Relaxed structures: BaCoZn3

In BaCoZn3, every Ba atom was replaced by Ca, La or Eu. Each began in the structure of BaCoZn3, and the atoms and the lattice relaxed within its symmetry.

BaCoZn3 (Pm-3m), unstable to distortion according to a learned potential, relaxed in rMS-RPBEl (VASP):
{"group": "Pm-3m", "cell": {"a": 4.74}, "sites": [["Ba", "1a", 0, 0, 0], ["Co", "1b", 0.5, 0.5, 0.5], ["Zn", "3c", 0, 0.5, 0.5]]}

BaCoZn3 (Pm-3m), unstable to distortion according to a learned potential, relaxed in r2SCAN (VASP):
{"group": "Pm-3m", "cell": {"a": 4.723}, "sites": [["Ba", "1a", 0, 0, 0], ["Co", "1b", 0.5, 0.5, 0.5], ["Zn", "3c", 0, 0.5, 0.5]]}

BaCoZn3 (Pm-3m), unstable to distortion according to a learned potential, relaxed in OFR2 (VASP):
{"group": "Pm-3m", "cell": {"a": 4.688}, "sites": [["Ba", "1a", 0, 0, 0], ["Co", "1b", 0.5, 0.5, 0.5], ["Zn", "3c", 0, 0.5, 0.5]]}

CaCoZn3 (Pm-3m), unstable to distortion according to a learned potential, relaxed in r2SCAN (VASP):
{"group": "Pm-3m", "cell": {"a": 4.548}, "sites": [["Ca", "1a", 0, 0, 0], ["Co", "1b", 0.5, 0.5, 0.5], ["Zn", "3c", 0, 0.5, 0.5]]}

CaCoZn3 (Pm-3m), held on the lattice of BaCoZn3, spin-polarized, relaxed in PBEsol (VASP):
{"group": "Pm-3m", "cell": {"a": 4.683}, "sites": [["Ca", "1a", 0, 0, 0], ["Co", "1b", 0.5, 0.5, 0.5], ["Zn", "3c", 0, 0.5, 0.5]]}

CaCoZn3 (Pm-3m), held on the lattice of BaCoZn3, spin-polarized, relaxed in r2SCAN (VASP):
{"group": "Pm-3m", "cell": {"a": 4.723}, "sites": [["Ca", "1a", 0, 0, 0], ["Co", "1b", 0.5, 0.5, 0.5], ["Zn", "3c", 0, 0.5, 0.5]]}
